Relaxed structures: FeCo2Ni4

Films of FeCo2Ni4 with (11-20) faces were cut to different thicknesses. Each has the bulk's composition, and bare surfaces. The in-plane lattice was held at the bulk's, and all atoms relaxed.

The (11-20) surface of FeCo2Ni4 (R3m), 3.7 Å film, spin-polarized, relaxed in PBEsol:
21
Lattice="14.1824 0 0 -0.4239 4.2254 0 0 0 15.4518" pbc="T T F"
Fe 13.961 2.118 6.549
Ni 10.065 0.301 6.583
Ni 1.957 0.891 6.582
Co 7.959 1.508 6.607
Ni 5.812 2.708 6.581
Ni 11.814 3.348 6.585
Co 3.678 3.915 6.613
Fe 14.175 0.009 7.726
Ni 6.03 0.598 7.726
Ni 12.022 1.246 7.726
Co 3.881 1.807 7.726
Ni 9.869 2.399 7.726
Ni 1.739 3.002 7.726
Co 7.742 3.617 7.726
Co 7.959 1.508 8.844
Co 3.678 3.915 8.839
Ni 10.065 0.301 8.869
Ni 1.957 0.891 8.869
Fe 13.961 2.118 8.903
Ni 5.812 2.708 8.871
Ni 11.814 3.348 8.867

The (11-20) surface of FeCo2Ni4 (R3m), 3.7 Å film, spin-polarized, relaxed in r2SCAN:
21
Lattice="14.3293 0.0047 0 -0.4269 4.2554 0 0 0 15.4518" pbc="T T F"
Fe -0.212 2.145 6.54
Ni 10.177 0.286 6.59
Ni 1.969 0.92 6.589
Co 8.039 1.514 6.594
Ni 5.862 2.727 6.588
Ni 11.94 3.365 6.593
Co 3.711 3.957 6.597
Fe 14.321 0.024 7.726
Ni 6.096 0.599 7.726
Ni 12.134 1.261 7.726
Co 3.926 1.832 7.726
Ni 9.987 2.387 7.726
Ni 1.759 3.039 7.726
Co 7.829 3.632 7.726
Ni 10.177 0.286 8.862
Ni 1.969 0.92 8.863
Co 8.039 1.514 8.858
Fe -0.212 2.145 8.912
Ni 5.862 2.727 8.864
Ni 11.94 3.365 8.858
Co 3.711 3.957 8.855

The (11-20) surface of FeCo2Ni4 (R3m), 4.9 Å film, spin-polarized, relaxed in PBEsol:
28
Lattice="14.1824 0 0 -0.4239 4.2254 0 0 0 16.6777" pbc="T T F"
Fe 13.962 2.114 6.496
Ni 10.075 0.33 6.594
Ni 1.942 0.874 6.606
Ni 5.81 2.708 6.61
Ni 11.829 3.338 6.606
Co 7.962 1.526 6.654
Co 3.667 3.895 6.651
Ni 6.024 0.599 7.661
Ni 12.043 1.24 7.66
Co 3.87 1.786 7.679
Ni 9.884 2.434 7.676
Ni 1.711 2.982 7.652
Co 7.753 3.64 7.674
Fe 13.749 4.224 7.685
Ni 10.096 0.321 9.002
Ni 1.923 0.869 9.026
Co 7.965 1.528 9.004
Fe 13.961 2.111 8.993
Ni 5.812 2.712 9.017
Ni 11.831 3.353 9.018
Co 3.658 3.899 8.998
Co 3.879 1.782 10.026
Co 7.75 3.639 10.024
Ni 6.022 0.595 10.068
Ni 12.041 1.225 10.072
Ni 9.863 2.443 10.083
Ni 1.73 2.987 10.071
Fe 14.174 0.001 10.182

The (11-20) surface of FeCo2Ni4 (R3m), 4.9 Å film, spin-polarized, relaxed in r2SCAN:
28
Lattice="14.3293 0.0047 0 -0.4269 4.2554 0 0 0 16.6777" pbc="T T F"
Fe 14.114 2.129 6.403
Ni 10.199 0.347 6.602
Ni 1.971 0.845 6.609
Ni 5.87 2.725 6.612
Ni 11.947 3.386 6.597
Co 8.049 1.545 6.667
Co 3.693 3.915 6.654
Ni 12.185 1.284 7.621
Ni 1.699 2.961 7.626
Fe 14.313 0.007 7.654
Ni 6.078 0.602 7.652
Co 3.898 1.803 7.671
Ni 10.01 2.47 7.68
Co 7.834 3.675 7.657
Ni 10.224 0.343 8.998
Co 8.047 1.548 9.02
Fe 14.1 2.134 9.023
Ni 5.865 2.73 9.026
Co 3.684 3.931 9.006
Ni 1.913 0.833 9.052
Ni 11.972 3.412 9.056
Co 3.906 1.788 10.024
Co 7.836 3.673 10.011
Ni 6.084 0.598 10.066
Ni 12.16 1.259 10.081
Ni 9.985 2.475 10.075
Ni 1.757 2.973 10.069
Fe 13.901 4.257 10.274

The (11-20) surface of FeCo2Ni4 (R3m), 6.1 Å film, spin-polarized, relaxed in PBEsol:
35
Lattice="14.1824 0 0 -0.4239 4.2254 0 0 0 17.9036" pbc="T T F"
Fe 13.963 2.107 6.49
Ni 10.071 0.315 6.6
Ni 1.957 0.88 6.596
Co 7.956 1.518 6.633
Ni 5.811 2.714 6.605
Ni 11.814 3.348 6.594
Co 3.67 3.905 6.641
Ni 6.025 0.603 7.675
Ni 12.038 1.248 7.679
Co 3.881 1.797 7.702
Ni 9.877 2.421 7.686
Ni 1.717 2.982 7.676
Co 7.75 3.629 7.703
Fe 13.752 4.224 7.652
Ni 10.089 0.317 8.952
Ni 1.94 0.871 8.952
Co 7.964 1.517 8.952
Fe 13.956 2.108 8.952
Ni 5.81 2.715 8.952
Ni 11.826 3.353 8.952
Co 3.66 3.909 8.952
Ni 6.025 0.603 10.229
Ni 12.038 1.248 10.224
Co 3.881 1.797 10.201
Ni 9.877 2.421 10.218
Ni 1.717 2.982 10.227
Co 7.75 3.629 10.201
Fe 13.752 4.224 10.252
Ni 10.071 0.315 11.304
Ni 1.957 0.88 11.307
Co 7.956 1.518 11.271
Ni 5.811 2.714 11.299
Ni 11.814 3.348 11.31
Co 3.67 3.905 11.262
Fe 13.963 2.107 11.414

The (11-20) surface of FeCo2Ni4 (R3m), 6.1 Å film, spin-polarized, relaxed in r2SCAN:
35
Lattice="14.3293 0.0047 0 -0.4269 4.2554 0 0 0 17.9036" pbc="T T F"
Fe 14.098 2.105 6.416
Ni 10.179 0.338 6.601
Ni 1.982 0.868 6.594
Co 8.04 1.537 6.63
Ni 5.877 2.737 6.608
Ni 11.936 3.392 6.585
Co 3.711 3.925 6.64
Fe 13.891 4.26 7.621
Ni 6.092 0.609 7.677
Ni 12.155 1.285 7.667
Co 3.922 1.8 7.691
Ni 9.992 2.455 7.686
Ni 1.72 2.977 7.663
Co 7.84 3.664 7.686
Ni 10.199 0.34 8.952
Ni 1.955 0.857 8.952
Co 8.055 1.538 8.952
Fe 14.096 2.113 8.952
Ni 5.874 2.736 8.952
Ni 11.953 3.402 8.952
Co 3.692 3.93 8.952
Ni 6.092 0.609 10.226
Ni 12.155 1.285 10.237
Co 3.922 1.8 10.213
Ni 9.992 2.455 10.218
Ni 1.72 2.977 10.241
Co 7.84 3.664 10.218
Fe 13.891 4.26 10.283
Ni 10.179 0.338 11.302
Ni 1.982 0.868 11.309
Co 8.04 1.537 11.274
Ni 5.877 2.737 11.296
Ni 11.936 3.392 11.319
Co 3.711 3.925 11.263
Fe 14.098 2.105 11.488
